Relaxed structures: BN

Biaxial strain was applied to BN in the (0001) plane. Positive strain is tensile. The atoms and the rest of the lattice relaxed, so that the only stress is the imposed one.

BN (P-6m2), -0.8% biaxial strain in the (0001) plane, relaxed in r2SCAN+rVV10 (VASP):
{"group": "P-6m2", "cell": {"a": 2.482, "c": 6.445}, "sites": [["B", "1a", 0, 0, 0], ["B", "1d", "1/3", "2/3", 0.5], ["N", "1c", "1/3", "2/3", 0], ["N", "1f", "2/3", "1/3", 0.5]]}

BN (P-6m2), -0.8% biaxial strain in the (0001) plane, relaxed in LDA (CP2K):
{"group": "P-6m2", "cell": {"a": 2.47, "c": 6.49}, "sites": [["B", "1a", 0, 0, 0], ["B", "1d", "1/3", "2/3", 0.5], ["N", "1c", "1/3", "2/3", 0], ["N", "1f", "2/3", "1/3", 0.5]]}

BN (P-6m2), -1.6% biaxial strain in the (0001) plane, relaxed in r2SCAN+rVV10 (VASP):
{"group": "P-6m2", "cell": {"a": 2.462, "c": 6.44}, "sites": [["B", "1a", 0, 0, 0], ["B", "1d", "1/3", "2/3", 0.5], ["N", "1c", "1/3", "2/3", 0], ["N", "1f", "2/3", "1/3", 0.5]]}

BN (P-6m2), -1.6% biaxial strain in the (0001) plane, relaxed in LDA (CP2K):
{"group": "P-6m2", "cell": {"a": 2.45, "c": 6.488}, "sites": [["B", "1a", 0, 0, 0], ["B", "1d", "1/3", "2/3", 0.5], ["N", "1c", "1/3", "2/3", 0], ["N", "1f", "2/3", "1/3", 0.5]]}

BN (P-6m2), -2.4% biaxial strain in the (0001) plane, relaxed in rev-vdW-DF2 (VASP) (doubtful):
{"group": "P-6m2", "cell": {"a": 2.45, "c": 6.467}, "sites": [["B", "1a", 0, 0, 0], ["B", "1d", "1/3", "2/3", 0.5], ["N", "1c", "1/3", "2/3", 0], ["N", "1f", "2/3", "1/3", 0.5]]}

BN (P-6m2), -2.4% biaxial strain in the (0001) plane, relaxed in LDA (Quantum ESPRESSO):
{"group": "P-6m2", "cell": {"a": 2.432, "c": 6.444}, "sites": [["B", "1a", 0, 0, 0], ["B", "1d", "1/3", "2/3", 0.5], ["N", "1c", "1/3", "2/3", 0], ["N", "1f", "2/3", "1/3", 0.5]]}

BN (P-6m2), -2.4% biaxial strain in the (0001) plane, relaxed in r2SCAN+rVV10 (VASP):
{"group": "P-6m2", "cell": {"a": 2.442, "c": 6.435}, "sites": [["B", "1a", 0, 0, 0], ["B", "1d", "1/3", "2/3", 0.5], ["N", "1c", "1/3", "2/3", 0], ["N", "1f", "2/3", "1/3", 0.5]]}

BN (P-6m2), -2.4% biaxial strain in the (0001) plane, other dimensions held, relaxed in rev-vdW-DF2 (VASP):
{"group": "P-6m2", "cell": {"a": 2.45, "c": 6.477}, "sites": [["B", "1a", 0, 0, 0], ["B", "1d", "1/3", "2/3", 0.5], ["N", "1c", "1/3", "2/3", 0], ["N", "1f", "2/3", "1/3", 0.5]]}

BN (P-6m2), -2.4% biaxial strain in the (0001) plane, other dimensions held, relaxed in r2SCAN+rVV10 (VASP):
{"group": "P-6m2", "cell": {"a": 2.442, "c": 6.449}, "sites": [["B", "1a", 0, 0, 0], ["B", "1d", "1/3", "2/3", 0.5], ["N", "1c", "1/3", "2/3", 0], ["N", "1f", "2/3", "1/3", 0.5]]}

BN (P-6m2), -2.4% biaxial strain in the (0001) plane, other dimensions held, relaxed in LDA (CP2K):
{"group": "P-6m2", "cell": {"a": 2.43, "c": 6.492}, "sites": [["B", "1a", 0, 0, 0], ["B", "1d", "1/3", "2/3", 0.5], ["N", "1c", "1/3", "2/3", 0], ["N", "1f", "2/3", "1/3", 0.5]]}
